Hexagonal Zr3IrNi2Zn3 from first principles

The starting structure is a calculated one from the Open Quantum Materials Database.

PBEsol: plane-wave DFT, gave the structure
HSE06: hybrid DFT, relaxed for itself

Computing times, on virtual CPUs of a shared AMD EPYC server
Method | k-points | One run
PBEsol | 5×5×9 | 34 s on 1 CPU
r2SCAN | 5×5×9 | 54 s on 1 CPU
HISS | 5×5×9 | 1.9 min on 6 CPUs
HSE06 | 5×5×9 | 1.9 min on 6 CPUs
PBEsol+DMFT (w2dynamics) | 12×6×6 | not given
One run is the wall time to compute the 9-atom cell from scratch, at fixed geometry with those k-points, plus any analysis of its bands, orbitals and charges, which differs between methods. DMFT's k-points and times are for primitive cells, which can have fewer atoms, and one run covers its bands and all the iterations of its loop.

The properties listed below are for a state with no moment on Ni. The resistivity is only the part that phonons cause in a perfect, ordered crystal, by the Boltzmann equation with harmonic phonons and no thermal expansion. In tests, half of 74 compounds measured 1.1 to 2 times r2SCAN's value, or 1.2 to 2.1 times PBEsol's, in part from their defects. A quarter measured more, carbides often several times as much, and a few about a third less than was computed. Spin-orbit coupling is left out, and can matter with Ir: in tests with Ta, W, Re, Ir and Pt, leaving it out put the resistivity 4 to 36% low. With a mean free path under about 3 nm a real metal's resistivity begins to saturate. That is left out, and may be why PBEsol puts titanium's and vanadium's about 25% high. Vanadium's is 60% high in r2SCAN, which makes its coupling too strong. The mean over directions is the inverse of the mean conductivity, and is near a polycrystal's value. HSE06 tends to make a metal's bands too wide and its moments too large, so a GGA is often nearer to measurement.

The crystal is hexagonal (P-62m). Its primitive cell in fractional coordinates:
a, b, c = 7.044, 7.044, 3.256 Å; α, β, γ = 90°, 90°, 120°
Ni 0.3333 0.6667 0.5
Ni 0.6667 0.3333 0.5
Zn 0.7162 0 0.5
Zn 0.2838 0.2838 0.5
Zn 0 0.7162 0.5
Zr 0.3927 0 0
Zr 0.6073 0.6073 0
Zr 0 0.3927 0
Ir 0 0 0

Method | Formation energy (eV/atom) | Volume per atom (Å³) | Resistivity from phonons at 300 K (mean over directions), in μΩ cm | Bulk modulus (GPa)
PBEsol | −0.477 | 15.54 | 57.8 | 153
HSE06 | −0.482 | 15.94 | n/a | n/a

It has no band gap in PBEsol. It has none in HISS or HSE06 either. Dynamical mean-field theory (PBEsol+DMFT in w2dynamics; U = 8.5 eV and J = 0.93 eV on Ni d) describes the paramagnet at 600 K. Such results depend on U and J. The paramagnet is a Fermi liquid. It has a mass enhancement of 1.0 and no large unscreened d moment.

At 0 K, PBEsol finds no imaginary vibration in a supercell of 144 atoms.